Relaxed structures: Mg2ZnO3

One point defect at a time was put into Mg2ZnO3: Mg vacancy (site 1 of 3); Mg-on-Zn antisite; H interstitial. The perfect cell has 48 atoms. Its lattice was held, and the atoms relaxed.

Mg2ZnO3 (P-3m1), relaxed in r2SCAN:
{"group": "P-3m1", "cell": {"a": 2.991, "c": 14.613}, "sites": [["Mg", "1a", 0, 0, 0], ["Mg", "1b", 0, 0, 0.5], ["Mg", "2d", "1/3", "2/3", 0.1659], ["O", "2c", 0, 0, 0.247], ["O", "2d", "1/3", "2/3", 0.4187], ["O", "2d", "1/3", "2/3", 0.9171], ["Zn", "2d", "1/3", "2/3", 0.6671]]}

Mg2ZnO3 (P-3m1), relaxed in PBEsol:
{"group": "P-3m1", "cell": {"a": 2.997, "c": 14.613}, "sites": [["Mg", "1a", 0, 0, 0], ["Mg", "1b", 0, 0, 0.5], ["Mg", "2d", "1/3", "2/3", 0.8338], ["O", "2c", 0, 0, 0.2475], ["O", "2d", "1/3", "2/3", 0.0831], ["O", "2d", "1/3", "2/3", 0.5813], ["Zn", "2d", "1/3", "2/3", 0.3331]]}

A neutral Mg vacancy (site 1 of 3) in Mg2ZnO3 (P-3m1), 48-atom cell, spin-polarized, relaxed in r2SCAN:
{"group": "P-3m1", "cell": {"a": 5.982, "c": 14.613}, "sites": [["Mg", "1b", 0, 0, 0.5], ["Mg", "2d", "1/3", "2/3", 0.8285], ["Mg", "3e", 0, 0.5, 0], ["Mg", "3f", 0, 0.5, 0.5], ["Mg", "6i", 0.1645, 0.3289, 0.1613], ["O", "2c", 0, 0, 0.2468], ["O", "2d", "1/3", "2/3", 0.0832], ["O", "2d", "1/3", "2/3", 0.5808], ["O", "6i", 0.0015, 0.5008, 0.2493], ["O", "6i", 0.1662, 0.3324, 0.4189], ["O", "6i", 0.1755, 0.351, 0.9126], ["Zn", "2d", "1/3", "2/3", 0.3315], ["Zn", "6i", 0.1659, 0.3317, 0.6673]]}

A neutral Mg vacancy (site 1 of 3) in Mg2ZnO3 (P-3m1), 48-atom cell, spin-polarized, relaxed in PBEsol:
{"group": "P-3m1", "cell": {"a": 5.994, "c": 14.613}, "sites": [["Mg", "1b", 0, 0, 0.5], ["Mg", "2d", "1/3", "2/3", 0.829], ["Mg", "3e", 0, 0.5, 0], ["Mg", "3f", 0, 0.5, 0.5], ["Mg", "6i", 0.164, 0.328, 0.1611], ["O", "2c", 0, 0, 0.2476], ["O", "2d", "1/3", "2/3", 0.0834], ["O", "2d", "1/3", "2/3", 0.5809], ["O", "6i", 0.0019, 0.5009, 0.25], ["O", "6i", 0.1662, 0.3324, 0.4188], ["O", "6i", 0.1754, 0.3508, 0.9123], ["Zn", "2d", "1/3", "2/3", 0.3315], ["Zn", "6i", 0.1659, 0.3319, 0.6673]]}

A neutral Mg-on-Zn antisite in Mg2ZnO3 (P-3m1), 48-atom cell, relaxed in r2SCAN:
{"group": "P3m1", "cell": {"a": 5.982, "c": 14.613}, "sites": [["Mg", "1a", 0, 0, 0], ["Mg", "1a", 0, 0, 0.4987], ["Mg", "1b", "1/3", "2/3", 0.3329], ["Mg", "1b", "1/3", "2/3", 0.8341], ["Mg", "1c", "2/3", "1/3", 0.1671], ["Mg", "3d", 0.1665, 0.3331, 0.1657], ["Mg", "3d", 0.3333, 0.1667, 0.8342], ["Mg", "3d", 0.5001, 0.0002, 0.0001], ["Mg", "3d", 0.5001, 0.0003, 0.5002], ["O", "1a", 0, 0, 0.2469], ["O", "1a", 0, 0, 0.7529], ["O", "1b", "1/3", "2/3", 0.0827], ["O", "1b", "1/3", "2/3", 0.5814], ["O", "1c", "2/3", "1/3", 0.4189], ["O", "1c", "2/3", "1/3", 0.9172], ["O", "3d", 0.0034, 0.5017, 0.2479], ["O", "3d", 0.1666, 0.3333, 0.9172], ["O", "3d", 0.1684, 0.3368, 0.4179], ["O", "3d", 0.333, 0.1665, 0.581], ["O", "3d", 0.3335, 0.1668, 0.0831], ["O", "3d", 0.5001, 0.0001, 0.7529], ["Zn", "1c", "2/3", "1/3", 0.6671], ["Zn", "3d", 0.1665, 0.333, 0.667], ["Zn", "3d", 0.3334, 0.1667, 0.3329]]}

A neutral Mg-on-Zn antisite in Mg2ZnO3 (P-3m1), 48-atom cell, relaxed in PBEsol:
{"group": "P3m1", "cell": {"a": 5.994, "c": 14.613}, "sites": [["Mg", "1a", 0, 0, 0.4986], ["Mg", "1a", 0, 0, 0.9999], ["Mg", "1b", "1/3", "2/3", 0.3331], ["Mg", "1b", "1/3", "2/3", 0.8337], ["Mg", "1c", "2/3", "1/3", 0.1675], ["Mg", "3d", 0.1665, 0.333, 0.1659], ["Mg", "3d", 0.3333, 0.1667, 0.8338], ["Mg", "3d", 0.5001, 0.0002, 0.0001], ["Mg", "3d", 0.5002, 0.0003, 0.5004], ["O", "1a", 0, 0, 0.2474], ["O", "1a", 0, 0, 0.7525], ["O", "1b", "1/3", "2/3", 0.0828], ["O", "1b", "1/3", "2/3", 0.5816], ["O", "1c", "2/3", "1/3", 0.4188], ["O", "1c", "2/3", "1/3", 0.917], ["O", "3d", 0.0033, 0.5017, 0.2481], ["O", "3d", 0.1666, 0.3333, 0.9169], ["O", "3d", 0.1684, 0.3367, 0.418], ["O", "3d", 0.333, 0.1665, 0.5812], ["O", "3d", 0.3335, 0.1667, 0.0832], ["O", "3d", 0.5001, 0.0001, 0.7525], ["Zn", "1c", "2/3", "1/3", 0.667], ["Zn", "3d", 0.1665, 0.333, 0.6669], ["Zn", "3d", 0.3334, 0.1667, 0.3331]]}

A neutral H interstitial in Mg2ZnO3 (P-3m1), 48-atom cell, relaxed in r2SCAN:
49
Lattice="5.9825 0 0 -2.9912 5.181 0 0 0 14.6127" pbc="T T T"
Mg 1.466 2.557 0.031
Mg 4.457 2.573 0.009
Mg -0.044 5.172 0.031
Mg 2.975 5.172 0.031
O 1.465 0.846 1.235
O 4.457 0.845 1.215
O -0.029 3.437 1.215
O 2.96 3.437 1.215
Mg -0.031 1.71 2.416
Mg 2.961 1.71 2.416
Mg -1.526 4.299 2.416
Mg 1.465 4.3 2.415
O 1.465 2.572 3.586
O 4.457 2.573 3.584
O -0.031 5.164 3.586
O 2.961 5.164 3.586
Zn 1.465 0.846 4.823
Zn 4.456 0.851 4.821
Zn -0.035 3.434 4.82
Zn 2.965 3.434 4.821
O 1.465 4.3 6.046
O -0.033 1.711 6.073
O 2.963 1.71 6.073
O -1.526 4.297 6.073
Mg 1.465 2.591 7.215
Mg -0.015 5.154 7.215
Mg 2.945 5.154 7.215
Mg 4.456 2.573 7.269
O 1.465 0.846 8.393
O 4.457 0.821 8.422
O -0.011 3.448 8.425
O 2.939 3.449 8.422
Zn 0.045 1.665 9.623
Zn 2.883 1.664 9.62
Zn -1.527 4.388 9.623
Zn 1.465 4.3 9.728
H 4.449 2.569 10.411
O 1.465 2.569 10.989
O -0.034 5.165 10.989
O 2.965 5.166 10.988
O 4.459 2.574 11.405
Mg 1.466 0.846 12.195
Mg 4.457 0.797 12.256
Mg 0.014 3.462 12.256
Mg 2.918 3.461 12.256
O -0.011 1.699 13.448
O 2.942 1.698 13.448
O -1.526 4.323 13.448
O 1.466 4.3 13.429

A neutral H interstitial in Mg2ZnO3 (P-3m1), 48-atom cell, relaxed in PBEsol:
49
Lattice="5.9935 0 0 -2.9968 5.1905 0 0 0 14.6135" pbc="T T T"
Mg 1.468 2.565 0.028
Mg 4.465 2.578 0.01
Mg -0.042 5.179 0.028
Mg 2.978 5.179 0.028
O 1.468 0.847 1.23
O 4.465 0.846 1.214
O -0.029 3.443 1.214
O 2.965 3.443 1.214
Mg -0.031 1.713 2.422
Mg 2.967 1.713 2.422
Mg -1.529 4.307 2.422
Mg 1.468 4.308 2.422
O 1.468 2.577 3.594
O 4.465 2.578 3.588
O -0.031 5.173 3.594
O 2.966 5.173 3.594
Zn 1.468 0.847 4.83
Zn 4.465 0.855 4.825
Zn -0.037 3.439 4.825
Zn 2.972 3.439 4.825
O -0.036 1.715 6.082
O 2.971 1.715 6.082
O -1.529 4.302 6.082
O 1.468 4.308 6.067
Mg 1.468 2.596 7.219
Mg -0.014 5.163 7.219
Mg 2.95 5.163 7.219
Mg 4.465 2.578 7.277
O 1.468 0.847 8.374
O 4.465 0.839 8.463
O -0.023 3.447 8.463
O 2.959 3.447 8.463
Zn 0.073 1.653 9.627
Zn 2.862 1.652 9.627
Zn -1.529 4.428 9.627
Zn 1.468 4.308 9.733
H 4.464 2.577 10.34
O 1.468 2.57 10.987
O -0.037 5.177 10.987
O 2.973 5.177 10.987
O 4.465 2.578 11.338
Mg 1.468 0.847 12.199
Mg 4.465 0.802 12.243
Mg 0.009 3.466 12.243
Mg 2.927 3.466 12.243
O -0.017 1.705 13.434
O 2.953 1.705 13.434
O -1.529 4.323 13.434
O 1.468 4.308 13.422
